Relaxed structures: NpCo2Si2

In NpCo2Si2, one Si atom in 10 was replaced by Al, Ge or As. All runs used one cell of 25 atoms, in which the atoms and the lattice relaxed.

NpCo2Si2 (I4/mmm), spin-polarized, not the ground state, relaxed in rVV10:
{"group": "I4/mmm", "cell": {"a": 3.878, "c": 9.902}, "sites": [["Co", "4d", 0, 0.5, 0.25], ["Np", "2a", 0, 0, 0], ["Si", "4e", 0, 0, 0.3724]]}

Al substituting for Si in NpCo2Si2 (I4/mmm), 1 in 10, spin-polarized, not the ground state, relaxed in PBEsol:
{"group": "I4", "cell": {"a": 8.542, "c": 9.74}, "sites": [["Al", "2a", 0, 0, 0.4297], ["Co", "4b", 0, 0.5, 0.0494], ["Co", "8c", 0.0995, 0.8, 0.0482], ["Co", "8c", 0.1026, 0.7944, 0.555], ["Np", "2a", 0, 0, 0.7976], ["Np", "8c", 0.1001, 0.301, 0.299], ["Si", "2a", 0, 0, 0.17], ["Si", "8c", 0.1004, 0.3003, 0.9257], ["Si", "8c", 0.1011, 0.3016, 0.673]]}

Ge substituting for Si in NpCo2Si2 (I4/mmm), 1 in 10, spin-polarized, not the ground state, relaxed in PBEsol:
{"group": "I4", "cell": {"a": 8.53, "c": 9.751}, "sites": [["Co", "4b", 0, 0.5, 0.0503], ["Co", "8c", 0.1003, 0.7992, 0.049], ["Co", "8c", 0.1011, 0.7974, 0.5532], ["Ge", "2a", 0, 0, 0.423], ["Np", "2a", 0, 0, 0.8007], ["Np", "8c", 0.1005, 0.3014, 0.2991], ["Si", "2a", 0, 0, 0.1676], ["Si", "8c", 0.1003, 0.3006, 0.9266], ["Si", "8c", 0.1006, 0.3007, 0.6741]]}

As substituting for Si in NpCo2Si2 (I4/mmm), 1 in 10, spin-polarized, not the ground state, relaxed in PBEsol:
{"group": "I4", "cell": {"a": 8.518, "c": 9.76}, "sites": [["As", "2a", 0, 0, 0.4208], ["Co", "4b", 0, 0.5, 0.0506], ["Co", "8c", 0.1004, 0.799, 0.5527], ["Co", "8c", 0.1008, 0.7986, 0.0492], ["Np", "2a", 0, 0, 0.8016], ["Np", "8c", 0.1008, 0.3014, 0.2991], ["Si", "2a", 0, 0, 0.1656], ["Si", "8c", 0.1, 0.3007, 0.9268], ["Si", "8c", 0.1004, 0.3007, 0.6749]]}

As substituting for Si in NpCo2Si2 (I4/mmm), 1 in 10, spin-polarized, not the ground state, relaxed in rVV10:
{"group": "I4", "cell": {"a": 8.689, "c": 9.938}, "sites": [["As", "2a", 0, 0, 0.4217], ["Co", "4b", 0, 0.5, 0.0504], ["Co", "8c", 0.1004, 0.7987, 0.0487], ["Co", "8c", 0.1004, 0.7982, 0.5536], ["Np", "2a", 0, 0, 0.8013], ["Np", "8c", 0.1009, 0.3021, 0.2992], ["Si", "2a", 0, 0, 0.1635], ["Si", "8c", 0.1009, 0.3008, 0.9276], ["Si", "8c", 0.1013, 0.301, 0.674]]}
